Relaxed structures: MgHgZn3Te5

In MgHgZn3Te5, one Mg atom in 4 was replaced by Ga or Bi. All runs used one cell of 40 atoms, in which the atoms and the lattice relaxed.

MgHgZn3Te5 (R3m), relaxed in r2SCAN:
{"group": "R3m", "cell": {"a": 4.434, "c": 54.505}, "sites": [["Hg", "3a", 0, 0, 0.099], ["Mg", "3a", 0, 0, 0.5024], ["Te", "3a", 0, 0, 0.1507], ["Te", "3a", 0, 0, 0.3484], ["Te", "3a", 0, 0, 0.5539], ["Te", "3a", 0, 0, 0.7452], ["Te", "3a", 0, 0, 0.9512], ["Zn", "3a", 0, 0, 0.2997], ["Zn", "3a", 0, 0, 0.6968], ["Zn", "3a", 0, 0, 0.9026]]}

MgHgZn3Te5 (R3m), relaxed in PBEsol:
{"group": "R3m", "cell": {"a": 4.4, "c": 54.106}, "sites": [["Hg", "3a", 0, 0, 0.0988], ["Mg", "3a", 0, 0, 0.5025], ["Te", "3a", 0, 0, 0.1503], ["Te", "3a", 0, 0, 0.3484], ["Te", "3a", 0, 0, 0.5542], ["Te", "3a", 0, 0, 0.7452], ["Te", "3a", 0, 0, 0.9514], ["Zn", "3a", 0, 0, 0.2998], ["Zn", "3a", 0, 0, 0.6967], ["Zn", "3a", 0, 0, 0.9028]]}

MgHgZn3Te5 (R3m), relaxed in HSE06:
{"group": "R3m", "cell": {"a": 4.448, "c": 54.61}, "sites": [["Hg", "3a", 0, 0, 0.099], ["Mg", "3a", 0, 0, 0.5021], ["Te", "3a", 0, 0, 0.1506], ["Te", "3a", 0, 0, 0.3486], ["Te", "3a", 0, 0, 0.5535], ["Te", "3a", 0, 0, 0.7458], ["Te", "3a", 0, 0, 0.9511], ["Zn", "3a", 0, 0, 0.2997], ["Zn", "3a", 0, 0, 0.6971], ["Zn", "3a", 0, 0, 0.9024]]}

Ga substituting for Mg in MgHgZn3Te5 (R3m), 1 in 4, relaxed in r2SCAN:
{"group": "R3m", "cell": {"a": 8.873, "c": 54.589}, "sites": [["Ga", "3a", 0, 0, 0.5027], ["Hg", "3a", 0, 0, 0.0987], ["Hg", "9b", 0.0005, 0.5003, 0.0987], ["Mg", "9b", 0.1677, 0.3353, 0.8361], ["Te", "3a", 0, 0, 0.1506], ["Te", "3a", 0, 0, 0.3483], ["Te", "3a", 0, 0, 0.5539], ["Te", "3a", 0, 0, 0.7453], ["Te", "3a", 0, 0, 0.9513], ["Te", "9b", 0.0001, 0.5, 0.7451], ["Te", "9b", 0.0001, 0.5001, 0.3483], ["Te", "9b", 0.0005, 0.5002, 0.554], ["Te", "9b", 0.0036, 0.5018, 0.1509], ["Te", "9b", 0.1668, 0.3337, 0.2845], ["Zn", "3a", 0, 0, 0.2997], ["Zn", "3a", 0, 0, 0.6967], ["Zn", "3a", 0, 0, 0.9029], ["Zn", "9b", 0.0001, 0.5, 0.2998], ["Zn", "9b", 0.0015, 0.5008, 0.9027], ["Zn", "9b", 0.1667, 0.3334, 0.0299]]}

Ga substituting for Mg in MgHgZn3Te5 (R3m), 1 in 4, relaxed in PBEsol:
{"group": "R3m", "cell": {"a": 8.806, "c": 54.164}, "sites": [["Ga", "3a", 0, 0, 0.4974], ["Hg", "3a", 0, 0, 0.9018], ["Hg", "9b", 0.1671, 0.3342, 0.2347], ["Mg", "9b", 0.0027, 0.5013, 0.4971], ["Te", "3a", 0, 0, 0.0485], ["Te", "3a", 0, 0, 0.2546], ["Te", "3a", 0, 0, 0.4462], ["Te", "3a", 0, 0, 0.6518], ["Te", "3a", 0, 0, 0.85], ["Te", "9b", 0.0005, 0.5003, 0.255], ["Te", "9b", 0.0007, 0.5004, 0.0488], ["Te", "9b", 0.1668, 0.3336, 0.9849], ["Te", "9b", 0.167, 0.3339, 0.779], ["Te", "9b", 0.1687, 0.3373, 0.1827], ["Zn", "3a", 0, 0, 0.0969], ["Zn", "3a", 0, 0, 0.3032], ["Zn", "3a", 0, 0, 0.7004], ["Zn", "9b", 0.0003, 0.5001, 0.3035], ["Zn", "9b", 0.1668, 0.3335, 0.0335], ["Zn", "9b", 0.1672, 0.3343, 0.4306]]}

Ga substituting for Mg in MgHgZn3Te5 (R3m), 1 in 4, relaxed in HSE06:
{"group": "R3m", "cell": {"a": 8.896, "c": 54.735}, "sites": [["Ga", "3a", 0, 0, 0.002], ["Hg", "3a", 0, 0, 0.599], ["Hg", "9b", 0.167, 0.334, 0.9321], ["Mg", "9b", 0.1672, 0.3343, 0.3358], ["Te", "3a", 0, 0, 0.0537], ["Te", "3a", 0, 0, 0.2453], ["Te", "3a", 0, 0, 0.4511], ["Te", "3a", 0, 0, 0.6506], ["Te", "3a", 0, 0, 0.8487], ["Te", "9b", 0.0001, 0.5, 0.6505], ["Te", "9b", 0.0001, 0.5, 0.4512], ["Te", "9b", 0.0001, 0.5001, 0.0536], ["Te", "9b", 0.0002, 0.5001, 0.2458], ["Te", "9b", 0.1668, 0.3337, 0.1818], ["Zn", "3a", 0, 0, 0.1968], ["Zn", "3a", 0, 0, 0.4025], ["Zn", "3a", 0, 0, 0.7999], ["Zn", "9b", 0.0002, 0.5001, 0.1971], ["Zn", "9b", 0.0006, 0.5003, 0.4025], ["Zn", "9b", 0.1668, 0.3335, 0.1331]]}

Bi substituting for Mg in MgHgZn3Te5 (R3m), 1 in 4, relaxed in r2SCAN:
{"group": "R3m", "cell": {"a": 8.88, "c": 55.448}, "sites": [["Bi", "3a", 0, 0, 0.0065], ["Hg", "3a", 0, 0, 0.6016], ["Hg", "9b", 0.0008, 0.5004, 0.5953], ["Mg", "9b", 0.003, 0.5015, 0.0028], ["Te", "3a", 0, 0, 0.0618], ["Te", "3a", 0, 0, 0.2425], ["Te", "3a", 0, 0, 0.4508], ["Te", "3a", 0, 0, 0.6521], ["Te", "3a", 0, 0, 0.8498], ["Te", "9b", 0.0001, 0.5001, 0.0539], ["Te", "9b", 0.005, 0.5025, 0.4524], ["Te", "9b", 0.01, 0.505, 0.2444], ["Te", "9b", 0.1673, 0.3346, 0.1809], ["Te", "9b", 0.1739, 0.3478, 0.9808], ["Zn", "3a", 0, 0, 0.195], ["Zn", "3a", 0, 0, 0.4031], ["Zn", "3a", 0, 0, 0.8021], ["Zn", "9b", 0.0033, 0.5016, 0.1965], ["Zn", "9b", 0.0098, 0.5049, 0.4047], ["Zn", "9b", 0.1672, 0.3343, 0.133]]}

Bi substituting for Mg in MgHgZn3Te5 (R3m), 1 in 4, relaxed in PBEsol:
{"group": "R3m", "cell": {"a": 8.808, "c": 55.037}, "sites": [["Bi", "3a", 0, 0, 0.494], ["Hg", "3a", 0, 0, 0.8987], ["Hg", "9b", 0.1672, 0.3343, 0.2381], ["Mg", "9b", 0.168, 0.3359, 0.8301], ["Te", "3a", 0, 0, 0.0489], ["Te", "3a", 0, 0, 0.2574], ["Te", "3a", 0, 0, 0.4385], ["Te", "3a", 0, 0, 0.6502], ["Te", "3a", 0, 0, 0.8483], ["Te", "9b", 0.0011, 0.5006, 0.6524], ["Te", "9b", 0.0153, 0.5077, 0.8529], ["Te", "9b", 0.1668, 0.3336, 0.779], ["Te", "9b", 0.1689, 0.3379, 0.3809], ["Te", "9b", 0.1716, 0.3433, 0.589], ["Zn", "3a", 0, 0, 0.0967], ["Zn", "3a", 0, 0, 0.305], ["Zn", "3a", 0, 0, 0.6979], ["Zn", "9b", 0.0008, 0.5004, 0.7003], ["Zn", "9b", 0.1683, 0.3365, 0.6369], ["Zn", "9b", 0.1713, 0.3426, 0.4286]]}

Bi substituting for Mg in MgHgZn3Te5 (R3m), 1 in 4, relaxed in HSE06:
{"group": "R3m", "cell": {"a": 8.895, "c": 55.591}, "sites": [["Bi", "3a", 0, 0, 0.493], ["Hg", "3a", 0, 0, 0.8994], ["Hg", "9b", 0.0012, 0.5006, 0.904], ["Mg", "9b", 0.1674, 0.3348, 0.831], ["Te", "3a", 0, 0, 0.0494], ["Te", "3a", 0, 0, 0.2571], ["Te", "3a", 0, 0, 0.4381], ["Te", "3a", 0, 0, 0.6501], ["Te", "3a", 0, 0, 0.8488], ["Te", "9b", 0.0003, 0.5002, 0.4466], ["Te", "9b", 0.0016, 0.5008, 0.6523], ["Te", "9b", 0.0124, 0.5062, 0.8523], ["Te", "9b", 0.1692, 0.3385, 0.381], ["Te", "9b", 0.1702, 0.3404, 0.5885], ["Zn", "3a", 0, 0, 0.0974], ["Zn", "3a", 0, 0, 0.3047], ["Zn", "3a", 0, 0, 0.6978], ["Zn", "9b", 0.0012, 0.5006, 0.7003], ["Zn", "9b", 0.1681, 0.3363, 0.6364], ["Zn", "9b", 0.1719, 0.3437, 0.4289]]}
